Tetragonal Hg4MgSeTe4 from first principles

Hg4MgSeTe4 was built from Hg4ZnSeTe4 (I-4; itself made from HgTe by substitution) by replacing Zn by Mg.

We optimised the atoms and lattice with plane-wave r2SCAN in VASP, keeping the symmetry. We then ran the hybrid HSE03 (VASP) on the result. For comparison we relaxed it with PBE (GPAW) and the machine-learned potential SevenNet-l3i5.

Computing times, on virtual CPUs of a shared server
Method | k-points | One run
r2SCAN (VASP) | 4×4×4 | not given
r2SCAN (GPAW) | 4×4×4 | 7.5 min on 8 CPUs
PBE (GPAW) | 4×4×4 | 2.8 min on 2 CPUs
SCAN (VASP) | 4×4×4 | not given
HSE03 (VASP) | 3×3×3 | not given
SevenNet-l3i5 | n/a | under 1 s on 1 CPU
One run is the wall time to compute the 10-atom cell from scratch, at fixed geometry with those k-points, plus any analysis of its bands, orbitals and charges, which differs between methods.

Spin-orbit coupling is left out of the properties listed below, though the crystal holds Hg and Te.

data_Hg4MgSeTe4
_symmetry_space_group_name_H-M 'I-4'
_symmetry_Int_Tables_number 82
_cell_length_a 10.236
_cell_length_b 10.236
_cell_length_c 6.475
_cell_angle_alpha 90
_cell_angle_beta 90
_cell_angle_gamma 90
loop_
_atom_site_label
_atom_site_fract_x
_atom_site_fract_y
_atom_site_fract_z
Mg1 0.5 0 0.25
Se1 0 0 0
Te1 0.5977 0.2015 0.0048
Hg1 0.0968 0.1956 0.2348

Mg has 4 Te at 2.79 Å; Hg has 1 Se at 2.70 and 3 Te at 2.83 to 2.85 Å.

Property | Method and value
Band gap (eV) | r2SCAN gives 0.15, HSE03 gives 0.34, PBE gives 0.00
Formation energy (eV/atom) | r2SCAN gives −0.364, PBE gives −0.334, SevenNet-l3i5 gives −0.315
Volume per atom (Å³) | r2SCAN gives 33.92, PBE gives 35.00, SevenNet-l3i5 gives 35.26
Bulk modulus (GPa) | SevenNet-l3i5 gives 36
Highest TO phonon at Γ (cm⁻¹) | SevenNet-l3i5 gives 230

The r2SCAN gap is so narrow that the bands may be crossed or inverted. In GPAW, r2SCAN gives a band gap of 0.26 eV.

At 0 K, local-orbital PBEsol in the program SIESTA finds no imaginary vibration at the zone centre.